Relaxed structures: Al4CO4

Shear strain was applied to Al4CO4 between [010] and [100]. The strain is the decrease of the right angle between them, in hundredths of a radian. Only the atoms relaxed in the strained cells.

Al4CO4 (Cmc21), +2.25% shear strain between [010] and [100], relaxed in HSE06 (VASP):
{"group": "P2_1", "cell": {"a": 5.094, "b": 9.095, "c": 5.202, "beta": 112.33}, "sites": [["Al", "2a", 0.0637, 0.0007, 0.9388], ["Al", "2a", 0.1064, 0.792, 0.4333], ["Al", "2a", 0.3976, 0.0808, 0.6008], ["Al", "2a", 0.4358, 0.2904, 0.1094], ["C", "2a", 0.197, 0.1755, 0.8062], ["O", "2a", 0.1796, 0.9671, 0.3081], ["O", "2a", 0.1922, 0.8462, 0.7991], ["O", "2a", 0.3106, 0.4665, 0.18], ["O", "2a", 0.4437, 0.7016, 0.5588]]}

Al4CO4 (Cmc21), +2.25% shear strain between [010] and [100], relaxed in PBEsol (VASP):
{"group": "P2_1", "cell": {"a": 5.102, "b": 9.121, "c": 5.209, "beta": 112.06}, "sites": [["Al", "2a", 0.063, 0.0012, 0.9397], ["Al", "2a", 0.1056, 0.7919, 0.4338], ["Al", "2a", 0.397, 0.0806, 0.6012], ["Al", "2a", 0.4362, 0.2903, 0.1085], ["C", "2a", 0.1964, 0.1756, 0.8066], ["O", "2a", 0.1788, 0.9674, 0.3088], ["O", "2a", 0.1909, 0.8458, 0.8002], ["O", "2a", 0.3114, 0.4668, 0.1791], ["O", "2a", 0.4432, 0.7012, 0.5593]]}

Al4CO4 (Cmc21), +2.25% shear strain between [010] and [100], relaxed in r2SCAN (VASP):
{"group": "P2_1", "cell": {"a": 5.087, "b": 9.09, "c": 5.194, "beta": 112.19}, "sites": [["Al", "2a", 0.063, 0.0008, 0.9395], ["Al", "2a", 0.1055, 0.7919, 0.4342], ["Al", "2a", 0.3976, 0.0811, 0.6007], ["Al", "2a", 0.4366, 0.2904, 0.1085], ["C", "2a", 0.1967, 0.1755, 0.8064], ["O", "2a", 0.1793, 0.9673, 0.3089], ["O", "2a", 0.1908, 0.8456, 0.8004], ["O", "2a", 0.3115, 0.4666, 0.1799], ["O", "2a", 0.4432, 0.7016, 0.5593]]}

Al4CO4 (Cmc21), +4.5% shear strain between [010] and [100], relaxed in HSE06 (VASP):
{"group": "P2_1", "cell": {"a": 5.041, "b": 9.095, "c": 5.255, "beta": 112.34}, "sites": [["Al", "2a", 0.0651, 0.0006, 0.9399], ["Al", "2a", 0.105, 0.7928, 0.432], ["Al", "2a", 0.3967, 0.0808, 0.6], ["Al", "2a", 0.437, 0.2896, 0.1109], ["C", "2a", 0.1985, 0.1755, 0.8078], ["O", "2a", 0.1793, 0.9675, 0.3069], ["O", "2a", 0.1878, 0.8462, 0.7947], ["O", "2a", 0.312, 0.4662, 0.1802], ["O", "2a", 0.445, 0.7016, 0.5599]]}

Al4CO4 (Cmc21), +4.5% shear strain between [010] and [100], relaxed in PBEsol (VASP):
{"group": "P2_1", "cell": {"a": 5.048, "b": 9.121, "c": 5.263, "beta": 112.07}, "sites": [["Al", "2a", 0.0644, 0.0011, 0.9409], ["Al", "2a", 0.1042, 0.7927, 0.4325], ["Al", "2a", 0.3962, 0.0806, 0.6005], ["Al", "2a", 0.4374, 0.2895, 0.11], ["C", "2a", 0.1979, 0.1756, 0.8082], ["O", "2a", 0.1787, 0.9678, 0.3076], ["O", "2a", 0.1864, 0.8458, 0.7958], ["O", "2a", 0.3127, 0.4665, 0.1792], ["O", "2a", 0.4446, 0.7013, 0.5604]]}

Al4CO4 (Cmc21), +4.5% shear strain between [010] and [100], relaxed in r2SCAN (VASP):
{"group": "P2_1", "cell": {"a": 5.034, "b": 9.09, "c": 5.248, "beta": 112.21}, "sites": [["Al", "2a", 0.0645, 0.0007, 0.9407], ["Al", "2a", 0.1041, 0.7927, 0.4329], ["Al", "2a", 0.3968, 0.0811, 0.6], ["Al", "2a", 0.4377, 0.2896, 0.1101], ["C", "2a", 0.1983, 0.1755, 0.8079], ["O", "2a", 0.179, 0.9676, 0.3077], ["O", "2a", 0.1864, 0.8456, 0.7961], ["O", "2a", 0.3128, 0.4663, 0.18], ["O", "2a", 0.4445, 0.7016, 0.5604]]}

Al4CO4 (Cmc21), +6.75% shear strain between [010] and [100], relaxed in HSE06 (VASP):
{"group": "P2_1", "cell": {"a": 4.988, "b": 9.095, "c": 5.309, "beta": 112.37}, "sites": [["Al", "2a", 0.0666, 0.0005, 0.941], ["Al", "2a", 0.1037, 0.7935, 0.4307], ["Al", "2a", 0.3958, 0.0808, 0.5993], ["Al", "2a", 0.438, 0.2888, 0.1125], ["C", "2a", 0.2001, 0.1756, 0.8093], ["O", "2a", 0.1791, 0.9678, 0.3058], ["O", "2a", 0.1835, 0.8462, 0.7905], ["O", "2a", 0.3133, 0.4659, 0.1803], ["O", "2a", 0.4465, 0.7017, 0.5609]]}

Al4CO4 (Cmc21), +6.75% shear strain between [010] and [100], relaxed in PBEsol (VASP):
{"group": "P2_1", "cell": {"a": 4.995, "b": 9.121, "c": 5.317, "beta": 112.1}, "sites": [["Al", "2a", 0.0659, 0.001, 0.942], ["Al", "2a", 0.1029, 0.7935, 0.4311], ["Al", "2a", 0.3952, 0.0805, 0.5998], ["Al", "2a", 0.4384, 0.2887, 0.1116], ["C", "2a", 0.1995, 0.1756, 0.8097], ["O", "2a", 0.1784, 0.9681, 0.3064], ["O", "2a", 0.182, 0.8459, 0.7914], ["O", "2a", 0.3141, 0.4662, 0.1793], ["O", "2a", 0.446, 0.7014, 0.5614]]}

Al4CO4 (Cmc21), +6.75% shear strain between [010] and [100], relaxed in r2SCAN (VASP):
{"group": "P2_1", "cell": {"a": 4.98, "b": 9.09, "c": 5.302, "beta": 112.23}, "sites": [["Al", "2a", 0.0659, 0.0006, 0.9418], ["Al", "2a", 0.1028, 0.7935, 0.4316], ["Al", "2a", 0.3958, 0.0811, 0.5993], ["Al", "2a", 0.4388, 0.2887, 0.1118], ["C", "2a", 0.1999, 0.1756, 0.8095], ["O", "2a", 0.1787, 0.968, 0.3066], ["O", "2a", 0.182, 0.8456, 0.7918], ["O", "2a", 0.3142, 0.466, 0.1802], ["O", "2a", 0.446, 0.7017, 0.5613]]}
